Computed properties of Ca2NiH4 (Cmmm)

Ca2NiH4 was modelled from Mg2NiH4 (C2/m) by replacing Mg by Ca.

How was it computed?
Structure relaxed by PBEsol in a DFT program. Relaxed separately: the machine-learned potential PET-OMat-S and r2SCAN.

Computing times, on virtual CPUs of a shared Intel Xeon (Granite Rapids) server
Method | k-points | One run
PBEsol | 7×7×5 | 26 s on 1 CPU
r2SCAN | 7×7×5 | 48 s on 1 CPU
PET-OMat-S | n/a | under 1 s on 1 CPU
One run is the wall time to compute the 14-atom cell from scratch, at fixed geometry with those k-points, plus any analysis of its bands, orbitals and charges, which differs between methods.

The density of states is a broadened average over interpolated bands, and can be 20% or more from the value at the Fermi level itself. The properties listed below are for a state with no moment on Ni.

Where are the atoms?
The crystal is orthorhombic (Cmmm). Its primitive cell in POSCAR format:
Ca2NiH4
1.0
3.5019 -3.424 0.0163
3.5019 3.424 0.0163
-0.0324 0 6.9752
H Ca Ni
8 4 2
Direct
0.2312 0.7688 0
0.7688 0.2312 0
0.2254 0.2254 0
0.7746 0.7746 0
0.5 0.5 0.7267
0.5 0.5 0.2733
0.2747 0.2747 0.5
0.7253 0.7253 0.5
0.5 0 0.2467
0 0.5 0.2467
0.5 0 0.7533
0 0.5 0.7533
0 0 0
0.5 0.5 0.5

What does the calculation predict?
Property | PBEsol | PET-OMat-S | r2SCAN
Formation energy (eV/atom) | −0.461 | −0.412 | −0.458
Volume per atom (Å³) | 11.95 | 12.55 | 12.31
Bulk modulus (GPa) | n/a | 42 | n/a
Density of states within 0.4 eV of E_F (states/eV per atom) | 0.30 | n/a | 0.29

It has no band gap in PBEsol.

What is known of its stability?
At 0 K, PET-OMat-S finds it unstable, with imaginary vibration at the zone centre (down to 276i cm⁻¹).